Relaxed structures: Sr2TaN3

Films of Sr2TaN3 with (001) faces were cut to different thicknesses. Each has the bulk's composition, and bare surfaces. The in-plane lattice was held at the bulk's, and all atoms relaxed.

Sr2TaN3 (C2/c), relaxed in HSE06:
{"group": "C2/c", "cell": {"a": 6.02, "b": 11.27, "c": 12.589, "beta": 92.15}, "sites": [["N", "4e", 0, 0.001, 0.25], ["N", "4e", 0, 0.4198, 0.25], ["N", "8f", 0.1713, 0.3375, 0.8752], ["N", "8f", 0.211, 0.0938, 0.5418], ["Sr", "8f", 0.2299, 0.1162, 0.9234], ["Sr", "8f", 0.2463, 0.2007, 0.3605], ["Ta", "8f", 0.235, 0.4978, 0.8366]]}

Sr2TaN3 (C2/c), relaxed in PBEsol:
{"group": "C2/c", "cell": {"a": 5.976, "b": 11.177, "c": 12.497, "beta": 92.46}, "sites": [["N", "4e", 0, 0.0028, 0.25], ["N", "4e", 0, 0.4128, 0.25], ["N", "8f", 0.1647, 0.3369, 0.876], ["N", "8f", 0.2079, 0.0936, 0.5404], ["Sr", "8f", 0.2293, 0.1158, 0.9232], ["Sr", "8f", 0.2426, 0.2018, 0.3594], ["Ta", "8f", 0.2329, 0.4983, 0.8362]]}

Sr2TaN3 (C2/c), relaxed in r2SCAN:
{"group": "C2/c", "cell": {"a": 6.015, "b": 11.274, "c": 12.592, "beta": 92.23}, "sites": [["N", "4e", 0, 0.0004, 0.25], ["N", "4e", 0, 0.4177, 0.25], ["N", "8f", 0.1711, 0.3373, 0.8745], ["N", "8f", 0.2116, 0.0934, 0.5412], ["Sr", "8f", 0.2308, 0.116, 0.9234], ["Sr", "8f", 0.2444, 0.2013, 0.3595], ["Ta", "8f", 0.2346, 0.4982, 0.8364]]}

The (001) surface of Sr2TaN3 (C2/c), 6.2 Å film, relaxed in HSE06:
12
Lattice="6.3888 0.0024 0 -2.8389 5.3094 0 0 0 18.2328" pbc="T T F"
N 4.897 0.414 6.653
Sr 2.873 3.42 6.888
N 0.74 2.644 7.67
Ta -0.665 1.352 8.031
Sr 0.001 5.055 7.96
N 4.173 2.078 9.116
N -2.668 5.248 9.116
Ta -1.957 3.768 10.202
Sr 1.492 2.265 10.273
N -0.102 4.218 10.563
Sr 4.566 0.252 11.345
N 3.191 3.604 11.58

The (001) surface of Sr2TaN3 (C2/c), 6.2 Å film, relaxed in PBEsol:
12
Lattice="6.337 0.0001 0 -2.8178 5.2699 0 0 0 18.2328" pbc="T T F"
N 4.86 0.407 6.651
Sr 2.867 3.397 6.915
N 0.74 2.647 7.683
Ta -0.669 1.352 8.043
Sr -0.005 5.026 7.969
N 4.092 2.036 9.116
N -2.666 5.199 9.116
Ta -1.938 3.727 10.19
Sr 1.485 2.238 10.264
N -0.079 4.179 10.55
Sr 4.544 0.261 11.317
N 3.163 3.579 11.581

The (001) surface of Sr2TaN3 (C2/c), 6.2 Å film, relaxed in r2SCAN:
12
Lattice="6.3892 0.0064 0 -2.8357 5.3035 0 0 0 18.2328" pbc="T T F"
N 4.895 0.425 6.642
Sr 2.888 3.412 6.884
N 0.749 2.641 7.674
Ta -0.667 1.351 8.031
Sr -0.001 5.056 7.958
N 4.165 2.074 9.116
N -2.678 5.235 9.116
Ta -1.955 3.761 10.201
Sr 1.496 2.257 10.274
N -0.096 4.222 10.559
Sr 4.569 0.269 11.349
N 3.199 3.597 11.59

The (001) surface of Sr2TaN3 (C2/c), 12.5 Å film, relaxed in HSE06:
24
Lattice="6.3888 0.0024 0 -2.8389 5.3094 0 0 0 24.476" pbc="T T F"
N 4.921 0.416 6.598
Sr 2.888 3.404 6.872
N 0.77 2.646 7.704
Ta -0.605 1.31 7.985
Sr 0.062 5.068 8.002
N -2.665 5.129 9.026
N 4.266 1.977 9.119
Ta -1.955 3.685 10.144
Sr 1.388 2.189 10.488
N -0.19 4.233 10.669
Sr 4.739 0.37 11.309
N 3.341 3.482 11.673
N 0.464 1.353 12.803
Sr -0.935 4.466 13.167
N 3.994 0.602 13.807
Sr 2.416 2.646 13.987
Ta 5.759 1.151 14.332
N -0.462 2.859 15.357
N 3.631 5.016 15.45
Ta 4.409 3.526 16.491
Sr 0.903 5.077 16.474
N 3.034 2.19 16.772
Sr 0.917 1.431 17.604
N -1.116 4.419 17.878

The (001) surface of Sr2TaN3 (C2/c), 12.5 Å film, relaxed in PBEsol:
24
Lattice="6.337 0.0001 0 -2.8178 5.2699 0 0 0 24.476" pbc="T T F"
N 4.876 0.402 6.626
Sr 2.868 3.381 6.925
N 0.748 2.66 7.735
Ta -0.626 1.318 8.025
Sr 0.038 5.04 8.024
N 4.159 1.954 9.128
N -2.667 5.109 9.07
Ta -1.944 3.656 10.16
Sr 1.392 2.169 10.486
N -0.171 4.195 10.686
Sr 4.7 0.371 11.308
N 3.312 3.459 11.702
N 0.46 1.338 12.774
Sr -0.928 4.426 13.168
N 3.943 0.602 13.79
Sr 2.38 2.628 13.99
Ta 5.716 1.142 14.316
N -0.387 2.844 15.348
N 3.622 4.958 15.406
Ta 4.398 3.48 16.451
Sr 0.916 5.027 16.452
N 3.024 2.138 16.741
Sr 0.905 1.416 17.551
N -1.103 4.395 17.85

The (001) surface of Sr2TaN3 (C2/c), 12.5 Å film, relaxed in r2SCAN:
24
Lattice="6.3892 0.0064 0 -2.8357 5.3035 0 0 0 24.476" pbc="T T F"
N 4.917 0.422 6.589
Sr 2.897 3.394 6.866
N 0.77 2.645 7.698
Ta -0.617 1.316 7.985
Sr 0.053 5.068 7.991
N -2.686 5.14 9.046
N 4.24 1.994 9.101
Ta -1.959 3.688 10.144
Sr 1.399 2.184 10.475
N -0.185 4.239 10.659
Sr 4.734 0.386 11.303
N 3.35 3.476 11.685
N 0.458 1.359 12.791
Sr -0.926 4.448 13.173
N 3.993 0.595 13.817
Sr 2.409 2.65 14.001
Ta 5.767 1.146 14.332
N -0.432 2.841 15.375
N 3.658 4.998 15.43
Ta 4.425 3.518 16.491
Sr 0.919 5.07 16.485
N 3.038 2.189 16.778
Sr 0.91 1.44 17.61
N -1.109 4.412 17.887

The (001) surface of Sr2TaN3 (C2/c), 18.7 Å film, relaxed in HSE06:
36
Lattice="6.3888 0.0024 0 -2.8389 5.3094 0 0 0 30.7192" pbc="T T F"
N 4.914 0.399 6.579
Sr 2.881 3.391 6.852
N 0.76 2.634 7.668
Ta -0.618 1.305 7.962
Sr 0.051 5.052 7.969
N -2.685 5.137 9.028
N 4.25 1.989 9.083
Ta -1.963 3.685 10.129
Sr 1.389 2.176 10.455
N -0.192 4.227 10.638
Sr 4.731 0.368 11.266
N 3.339 3.465 11.66
N 0.469 1.342 12.747
Sr -0.892 4.427 13.159
N 3.997 0.589 13.781
Sr 2.412 2.628 13.961
Ta 5.779 1.078 14.278
N -0.423 2.728 15.36
N 3.712 4.939 15.36
Ta 4.488 3.493 16.441
Sr 1.068 5.141 16.758
N 3.091 2.283 16.938
Sr 0.729 1.395 17.56
N -1.08 4.24 17.972
N 5.117 0.138 19.059
Sr 3.315 3.016 19.453
N 0.952 2.088 20.081
Sr 0.124 4.542 20.264
Ta -0.483 0.916 20.591
N 4.396 1.715 21.637
N -2.515 4.818 21.691
Sr 1.773 1.832 22.75
Ta -1.715 3.356 22.757
N 0.156 3.764 23.051
Sr 1.963 5.108 23.867
N 3.443 3.151 24.141

The (001) surface of Sr2TaN3 (C2/c), 18.7 Å film, relaxed in PBEsol:
36
Lattice="6.337 0.0001 0 -2.8178 5.2699 0 0 0 30.7192" pbc="T T F"
N 4.864 0.406 6.629
Sr 2.857 3.387 6.927
N 0.734 2.667 7.725
Ta -0.64 1.329 8.025
Sr 0.024 5.044 8.018
N 4.143 1.975 9.12
N -2.685 5.128 9.085
Ta -1.957 3.67 10.167
Sr 1.387 2.173 10.478
N -0.178 4.202 10.682
Sr 4.688 0.385 11.293
N 3.301 3.461 11.709
N 0.465 1.332 12.749
Sr -0.893 4.406 13.181
N 3.939 0.619 13.786
Sr 2.37 2.627 13.987
Ta 5.731 1.088 14.292
N -0.35 2.745 15.36
N 3.672 4.896 15.36
Ta 4.466 3.452 16.427
Sr 1.062 5.073 16.732
N 3.081 2.223 16.933
Sr 0.729 1.371 17.538
N -1.073 4.208 17.971
N 5.091 0.114 19.01
Sr 3.303 2.975 19.426
N 0.957 2.079 20.037
Sr 0.139 4.507 20.241
Ta -0.474 0.895 20.552
N 4.323 1.639 21.599
N -2.483 4.75 21.634
Sr 1.769 1.78 22.701
Ta -1.689 3.29 22.695
N 0.187 3.69 22.994
Sr 1.964 5.056 23.792
N 3.418 3.11 24.09

The (001) surface of Sr2TaN3 (C2/c), 18.7 Å film, relaxed in r2SCAN:
36
Lattice="6.3892 0.0064 0 -2.8357 5.3035 0 0 0 30.7192" pbc="T T F"
N 4.91 0.411 6.568
Sr 2.89 3.386 6.844
N 0.76 2.638 7.664
Ta -0.63 1.314 7.961
Sr 0.042 5.057 7.96
N -2.704 5.148 9.041
N 4.226 2.005 9.067
Ta -1.968 3.691 10.127
Sr 1.399 2.176 10.442
N -0.188 4.236 10.628
Sr 4.726 0.387 11.262
N 3.347 3.463 11.67
N 0.464 1.348 12.738
Sr -0.887 4.418 13.161
N 3.996 0.589 13.79
Sr 2.404 2.635 13.976
Ta 5.784 1.087 14.28
N -0.401 2.737 15.36
N 3.727 4.944 15.36
Ta 4.497 3.493 16.439
Sr 1.073 5.126 16.743
N 3.091 2.282 16.929
Sr 0.728 1.398 17.559
N -1.075 4.227 17.981
N 5.12 0.146 19.05
Sr 3.328 3.002 19.457
N 0.964 2.081 20.091
Sr 0.132 4.545 20.277
Ta -0.478 0.904 20.593
N 4.396 1.687 21.652
N -2.51 4.786 21.678
Sr 1.775 1.817 22.76
Ta -1.711 3.336 22.758
N 0.161 3.757 23.055
Sr 1.967 5.113 23.875
N 3.45 3.141 24.151
